Trigonal TaAlN2 from first principles

The starting structure is that of TaN (P6_3mc), with 1/2 of the Ta replaced by Al in one ordered arrangement.

Structure relaxed by PBEsol in a DFT program. Relaxed separately: the machine-learned potential MACE-MPA-0.

Computing times, on virtual CPUs of a shared Intel Xeon (Granite Rapids) server
Method | k-points | One run
PBEsol | 13×13×6 | 21 s on 1 CPU
r2SCAN+D3(BJ)-ATM | 13×13×6 | 24 s on 1 CPU
HSE06+D3(BJ)-ATM | 7×7×4 | 91 s on 1 CPU
MACE-MPA-0 | n/a | under 1 s on 1 CPU
One run is the wall time to compute the 4-atom cell from scratch, at fixed geometry with those k-points, plus any analysis of its bands, orbitals and charges, which differs between methods.

The plasma energy is the unscreened one, from the bands' slopes on the Fermi surface, which was sampled on a fine grid of its own, and not on the k-mesh. It is not the plasmon's energy, which is shifted by transitions between bands. Among metals that have been measured, Drude fits to optical data mostly come within 10% of such values for simple and noble metals. They are up to about 40% lower for transition metals and their compounds, and lower still for strongly correlated ones. The mean over directions is a root mean square. Spin-orbit coupling can matter with Ta: in tests on metals with 5d elements, it lowered the plasma energy by 5% typically and 17% at most. The product ρλ of resistivity and mean free path follows from the Fermi surface alone, which was sampled on a fine grid of its own, and not on the k-mesh. It assumes one mean free path λ for all electrons, and gives neither ρ nor λ by itself. The smaller it is, the less resistivity a thin film's or wire's surfaces add. As a guide to real films it is rough: among metals that have been measured, fits to resistivity against thickness match it for some, and are larger for most, at times tenfold. The mean over directions is a harmonic one. Spin-orbit coupling can matter with Ta: in tests on W and Pt, it raised ρλ by 10 to 25%.

The crystal is trigonal (P3m1). Its primitive cell in extended XYZ format, in Å:
4
Lattice="3.1154 0 0 -1.5577 2.698 0 0 0 5.6045" pbc="T T T"
N 0 1.799 1.92
N 1.558 0.899 5.039
Al 0 1.799 0.009
Ta 1.558 0.899 2.952

At 0 K, PBEsol finds an imaginary vibration in a supercell of 72 atoms, which may only come from too few k-points.

Property | Method and value
Formation energy (eV/atom) | PBEsol gives −0.960, MACE-MPA-0 gives −0.976
Volume per atom (Å³) | PBEsol gives 11.78, MACE-MPA-0 gives 11.80
Drude plasma energy (mean over directions), in eV | PBEsol gives 3.62
Resistivity times mean free path, ρλ (mean over directions), in 10⁻¹⁶ Ω m² | PBEsol gives 13.3

It has no band gap in PBEsol, and the states at the Fermi level are mainly Ta d and N p.